Relaxed structures: Sr2FeVO6

Hydrostatic pressure was applied to Sr2FeVO6. The atoms and the lattice relaxed at each pressure.

Sr2FeVO6 (P4/mmm), at 4 GPa, spin-polarized, relaxed in PBEsol (VASP):
{"group": "P4/mmm", "cell": {"a": 3.787, "c": 7.533}, "sites": [["Fe", "1c", 0.5, 0.5, 0], ["O", "2e", 0, 0.5, 0.5], ["O", "2f", 0, 0.5, 0], ["O", "2h", 0.5, 0.5, 0.2556], ["Sr", "2g", 0, 0, 0.2411], ["V", "1d", 0.5, 0.5, 0.5]]}

Sr2FeVO6 (P4/mmm), at 8 GPa, spin-polarized, relaxed in PBEsol (VASP):
{"group": "P4/mmm", "cell": {"a": 3.765, "c": 7.473}, "sites": [["Fe", "1c", 0.5, 0.5, 0], ["O", "2e", 0, 0.5, 0.5], ["O", "2f", 0, 0.5, 0], ["O", "2h", 0.5, 0.5, 0.2547], ["Sr", "2g", 0, 0, 0.2411], ["V", "1d", 0.5, 0.5, 0.5]]}

Sr2FeVO6 (P4/mmm), at 16 GPa, spin-polarized, relaxed in PBEsol (VASP):
{"group": "P4/mmm", "cell": {"a": 3.727, "c": 7.358}, "sites": [["Fe", "1c", 0.5, 0.5, 0], ["O", "2e", 0, 0.5, 0.5], ["O", "2f", 0, 0.5, 0], ["O", "2h", 0.5, 0.5, 0.2531], ["Sr", "2g", 0, 0, 0.2411], ["V", "1d", 0.5, 0.5, 0.5]]}
